Relaxed structures: AgNCO

In AgNCO, every Ag atom was replaced by Li, Na, Cu or Au. Each began in the structure of AgNCO, and the atoms and the lattice relaxed within its symmetry.

AgNCO (Cmcm), relaxed in rVV10 (VASP):
{"group": "Cmcm", "cell": {"a": 3.675, "b": 11.052, "c": 5.965}, "sites": [["Ag", "4a", 0, 0, 0], ["C", "4c", 0, 0.1429, 0.75], ["N", "4c", 0, 0.2503, 0.75], ["O", "4c", 0, 0.3634, 0.75]]}

AgNCO (Cmcm), relaxed in r2SCAN+D4 (our DFT code):
{"group": "Cmcm", "cell": {"a": 3.749, "b": 10.859, "c": 5.812}, "sites": [["Ag", "4a", 0, 0, 0], ["C", "4c", 0, 0.1463, 0.75], ["N", "4c", 0, 0.2545, 0.75], ["O", "4c", 0, 0.3678, 0.75]]}

AgNCO (Cmcm), relaxed in PBEsol+D3(BJ) (SIESTA) (doubtful: it relaxed to a cell whose proportions differ from the given one's by over 8%):
{"group": "Cmcm", "cell": {"a": 3.36, "b": 11.166, "c": 5.884}, "sites": [["Ag", "4a", 0, 0, 0], ["C", "4c", 0, 0.1364, 0.75], ["N", "4c", 0, 0.245, 0.75], ["O", "4c", 0, 0.3569, 0.75]]}

LiNCO (Cmcm), relaxed in r2SCAN+D3(BJ) (our DFT code) (doubtful):
{"group": "Cmcm", "cell": {"a": 3.126, "b": 10.097, "c": 5.362}, "sites": [["C", "4c", 0, 0.1757, 0.75], ["Li", "4a", 0, 0, 0], ["N", "4c", 0, 0.291, 0.75], ["O", "4c", 0, 0.417, 0.75]]}

LiNCO (Cmcm), relaxed in rVV10 (VASP):
{"group": "Cmcm", "cell": {"a": 3.143, "b": 10.156, "c": 5.391}, "sites": [["C", "4c", 0, 0.1753, 0.75], ["Li", "4a", 0, 0, 0], ["N", "4c", 0, 0.2911, 0.75], ["O", "4c", 0, 0.4184, 0.75]]}

LiNCO (Cmcm), relaxed in r2SCAN+D4 (our DFT code):
{"group": "Cmcm", "cell": {"a": 3.135, "b": 10.093, "c": 5.38}, "sites": [["C", "4c", 0, 0.1762, 0.75], ["Li", "4a", 0, 0, 0], ["N", "4c", 0, 0.2916, 0.75], ["O", "4c", 0, 0.4176, 0.75]]}

LiNCO (Cmcm), relaxed in HSE06+D3(BJ) (our DFT code):
{"group": "Cmcm", "cell": {"a": 3.126, "b": 10.076, "c": 5.348}, "sites": [["C", "4c", 0, 0.1759, 0.75], ["Li", "4a", 0, 0, 0], ["N", "4c", 0, 0.2907, 0.75], ["O", "4c", 0, 0.4162, 0.75]]}

NaNCO (Cmcm), relaxed in r2SCAN+D3(BJ) (our DFT code) (doubtful):
{"group": "Cmcm", "cell": {"a": 3.393, "b": 10.668, "c": 6.118}, "sites": [["C", "4c", 0, 0.1886, 0.75], ["N", "4c", 0, 0.298, 0.75], ["Na", "4a", 0, 0, 0], ["O", "4c", 0, 0.4173, 0.75]]}

NaNCO (Cmcm), relaxed in rVV10 (VASP):
{"group": "Cmcm", "cell": {"a": 3.405, "b": 10.743, "c": 6.14}, "sites": [["C", "4c", 0, 0.1876, 0.75], ["N", "4c", 0, 0.2974, 0.75], ["Na", "4a", 0, 0, 0], ["O", "4c", 0, 0.4178, 0.75]]}

NaNCO (Cmcm), relaxed in r2SCAN+D4 (our DFT code):
{"group": "Cmcm", "cell": {"a": 3.411, "b": 10.665, "c": 6.149}, "sites": [["C", "4c", 0, 0.1889, 0.75], ["N", "4c", 0, 0.2985, 0.75], ["Na", "4a", 0, 0, 0], ["O", "4c", 0, 0.4178, 0.75]]}

NaNCO (Cmcm), relaxed in HSE06+D3(BJ) (our DFT code):
{"group": "Cmcm", "cell": {"a": 3.403, "b": 10.666, "c": 6.123}, "sites": [["C", "4c", 0, 0.1885, 0.75], ["N", "4c", 0, 0.2972, 0.75], ["Na", "4a", 0, 0, 0], ["O", "4c", 0, 0.4158, 0.75]]}

CuNCO (Cmcm), unstable to distortion according to a learned potential, relaxed in rVV10 (VASP):
{"group": "Cmcm", "cell": {"a": 4.142, "b": 10.102, "c": 5.074}, "sites": [["C", "4c", 0, 0.1464, 0.25], ["Cu", "4a", 0, 0, 0], ["N", "4c", 0, 0.2643, 0.25], ["O", "4c", 0, 0.388, 0.25]]}

CuNCO (Cmcm), unstable to distortion according to a learned potential, relaxed in r2SCAN+D4 (our DFT code):
{"group": "Cmcm", "cell": {"a": 4.095, "b": 9.939, "c": 4.979}, "sites": [["C", "4c", 0, 0.1478, 0.25], ["Cu", "4a", 0, 0, 0], ["N", "4c", 0, 0.2666, 0.25], ["O", "4c", 0, 0.3903, 0.25]]}

CuNCO (Cmcm), unstable to distortion according to a learned potential, relaxed in HSE06+D3(BJ) (our DFT code):
{"group": "Cmcm", "cell": {"a": 4.062, "b": 10.022, "c": 5.078}, "sites": [["C", "4c", 0, 0.1473, 0.25], ["Cu", "4a", 0, 0, 0], ["N", "4c", 0, 0.2639, 0.25], ["O", "4c", 0, 0.3858, 0.25]]}

AuNCO (Cmcm), relaxed in rVV10 (VASP):
{"group": "Cmcm", "cell": {"a": 3.267, "b": 13.488, "c": 5.73}, "sites": [["Au", "4a", 0, 0, 0], ["C", "4c", 0, 0.1117, 0.25], ["N", "4c", 0, 0.2005, 0.25], ["O", "4c", 0, 0.2907, 0.25]]}

AuNCO (Cmcm), relaxed in r2SCAN+D4 (our DFT code):
{"group": "Cmcm", "cell": {"a": 3.244, "b": 13.58, "c": 5.593}, "sites": [["Au", "4a", 0, 0, 0], ["C", "4c", 0, 0.1105, 0.25], ["N", "4c", 0, 0.1979, 0.25], ["O", "4c", 0, 0.2858, 0.25]]}

AuNCO (Cmcm), relaxed in HSE06+D3(BJ) (our DFT code):
{"group": "Cmcm", "cell": {"a": 3.306, "b": 13.476, "c": 5.644}, "sites": [["Au", "4a", 0, 0, 0], ["C", "4c", 0, 0.1103, 0.25], ["N", "4c", 0, 0.1977, 0.25], ["O", "4c", 0, 0.2856, 0.25]]}

AuNCO (Cmcm), relaxed in PBEsol+D3(BJ) (SIESTA):
{"group": "Cmcm", "cell": {"a": 3.078, "b": 12.855, "c": 5.715}, "sites": [["Au", "4a", 0, 0, 0], ["C", "4c", 0, 0.1136, 0.25], ["N", "4c", 0, 0.2086, 0.25], ["O", "4c", 0, 0.3036, 0.25]]}

AuNCO (Cmcm), held on the lattice of AgNCO, relaxed in r2SCAN+D3(BJ) (our DFT code) (doubtful):
{"group": "Cmcm", "cell": {"a": 3.694, "b": 10.926, "c": 5.824}, "sites": [["Au", "4a", 0, 0, 0], ["C", "4c", 0, 0.131, 0.75], ["N", "4c", 0, 0.2393, 0.75], ["O", "4c", 0, 0.3494, 0.75]]}

AuNCO (Cmcm), held on the lattice of AgNCO, relaxed in rVV10 (VASP):
{"group": "Cmcm", "cell": {"a": 3.675, "b": 11.052, "c": 5.965}, "sites": [["Au", "4a", 0, 0, 0], ["C", "4c", 0, 0.1297, 0.75], ["N", "4c", 0, 0.2378, 0.75], ["O", "4c", 0, 0.3486, 0.75]]}

AuNCO (Cmcm), held on the lattice of AgNCO, relaxed in r2SCAN+D4 (our DFT code):
{"group": "Cmcm", "cell": {"a": 3.731, "b": 10.874, "c": 5.82}, "sites": [["Au", "4a", 0, 0, 0], ["C", "4c", 0, 0.1318, 0.75], ["N", "4c", 0, 0.2406, 0.75], ["O", "4c", 0, 0.3513, 0.75]]}

AuNCO (Cmcm), held on the lattice of AgNCO, relaxed in HSE06+D3(BJ) (our DFT code):
{"group": "Cmcm", "cell": {"a": 3.872, "b": 10.82, "c": 5.855}, "sites": [["Au", "4a", 0, 0, 0], ["C", "4c", 0, 0.1321, 0.75], ["N", "4c", 0, 0.2406, 0.75], ["O", "4c", 0, 0.351, 0.75]]}
